Relaxed structures: ZrO2

Films of ZrO2 with (100) faces were cut to different thicknesses. Each has the bulk's composition, and bare surfaces. The in-plane lattice was held at the bulk's, and all atoms relaxed.

The (100) surface of ZrO2 (P42/nmc), 10.9 Å film, relaxed in PBE (GPAW) (doubtful: the cells may differ in a second way, such as a distortion that only some of them made, so their differences needn't come from the stated change):
18
Lattice="3.6109 0 0 0 5.2663 0 0 0 22.0569" pbc="T T F"
O 0 0.525 6.308
O 0 2.978 6.369
Zr 1.805 1.666 6.721
Zr 0 4.357 7.825
O 1.805 0.216 8.104
O 1.805 2.953 8.281
O 0 4.067 10.02
O 0 1.547 10.18
Zr 1.805 2.586 10.422
Zr 0 0.047 11.635
O 1.805 1.086 11.877
O 1.805 3.833 12.037
O 0 4.946 13.776
O 0 2.417 13.953
Zr 1.805 3.542 14.232
Zr 0 0.967 15.335
O 1.805 2.109 15.749
O 1.805 4.921 15.688
